Relaxed structures: B2CSe

In a sheet of B2CSe, a fraction x of the Se atoms was replaced by S. Every composition used one cell of 8 atoms with 2 of these sites, and the atoms and the in-plane lattice relaxed.

A sheet of B2CSe, relaxed in PBE (VASP):
8
Lattice="4.4492 2.5688 0 -1.4834 2.5693 0 0 0 15.8125" pbc="T T F"
B 0 0 6.499
B 1.483 2.569 6.499
C 1.483 0.856 6.638
C 2.966 3.425 6.638
B 1.483 0.856 8.268
B 2.966 3.425 8.268
Se 0 1.713 9.313
Se 2.966 1.713 9.313

A sheet of B4C2SeS, relaxed in PBE (VASP):
8
Lattice="4.3615 2.5181 0 -1.4563 2.5224 0 0 0 15.7882" pbc="T T F"
B 1.454 2.521 6.502
B 4.359 2.517 6.502
C 1.457 0.841 6.64
C 2.902 3.357 6.643
B 1.428 0.825 8.274
B 2.932 3.375 8.28
S -0.006 1.678 9.158
Se 2.914 1.683 9.367

A sheet of B2CS, relaxed in PBE (VASP):
8
Lattice="4.2935 2.4789 0 -1.4313 2.4792 0 0 0 15.7579" pbc="T T F"
B 0 0 6.501
B 1.431 2.479 6.501
C 1.431 0.826 6.644
C 2.862 3.305 6.644
B 1.431 0.826 8.284
B 2.862 3.305 8.284
S 0 1.653 9.204
S 2.862 1.653 9.204
